Computed properties of Mg2LuZn4 (I4/mmm)

Mg2LuZn4 was modelled from Mg2LaZn4 (I4/mmm) by replacing La by Lu.

We optimised the atoms and lattice with plane-wave r2SCAN in our DFT code, keeping the symmetry. For comparison we relaxed it with PBEsol (our DFT code) and the machine-learned potential PET-OMAD-S.

Computing times, on virtual CPUs of a shared Intel Xeon server
Method | k-points | One run
r2SCAN (our DFT code) | 9×9×9 | 90 s on 1 CPU
r2SCAN (GPAW) | 9×9×9 | not given
PBEsol (our DFT code) | 9×9×9 | 71 s on 1 CPU
r2SCAN+rVV10+SOC (our DFT code) | 9×9×9 | 1.8 min on 2 CPUs
HSE06 (our DFT code) | 7×7×7 | 1.9 min on 6 CPUs
HSEsol+SOC (our DFT code) | 7×7×7 | 4.2 min on 16 CPUs
PET-OMAD-S | n/a | under 1 s on 1 CPU
One run is the wall time to compute the 7-atom cell from scratch, at fixed geometry with those k-points, plus any analysis of its bands, orbitals and charges, which differs between methods.

The density of states is a broadened average over interpolated bands, and can be 20% or more from the value at the Fermi level itself.

The crystal is tetragonal (I4/mmm). Its primitive cell in POSCAR format:
Mg2LuZn4
1.0
-3.3674 3.3674 2.7352
3.3674 -3.3674 2.7352
3.3674 3.3674 -2.7352
Mg Zn Lu
2 4 1
Direct
0.75 0.25 0.5
0.25 0.75 0.5
0.311 0.311 0.6221
0.689 0.689 0.3779
0.311 0.689 0
0.689 0.311 0
0 0 0

Formation energy (eV/atom): r2SCAN gives −0.202, PBEsol gives −0.175, PET-OMAD-S gives −0.175
Volume per atom (Å³): r2SCAN gives 17.72, PBEsol gives 17.44, PET-OMAD-S gives 17.43
Bulk modulus (GPa): PBEsol gives 67
Density of states at E_F (states/eV per atom): r2SCAN gives 0.30, PBEsol gives 0.33
Highest phonon at Γ (cm⁻¹): PBEsol gives 405, PET-OMAD-S gives 400

It has no band gap in r2SCAN, and the states at the Fermi level are mainly Lu d and Zn p. It has none in HSE06 or HSEsol+SOC either.

At 0 K, PBEsol finds an imaginary vibration in a supercell of 56 atoms, which may only come from too few k-points.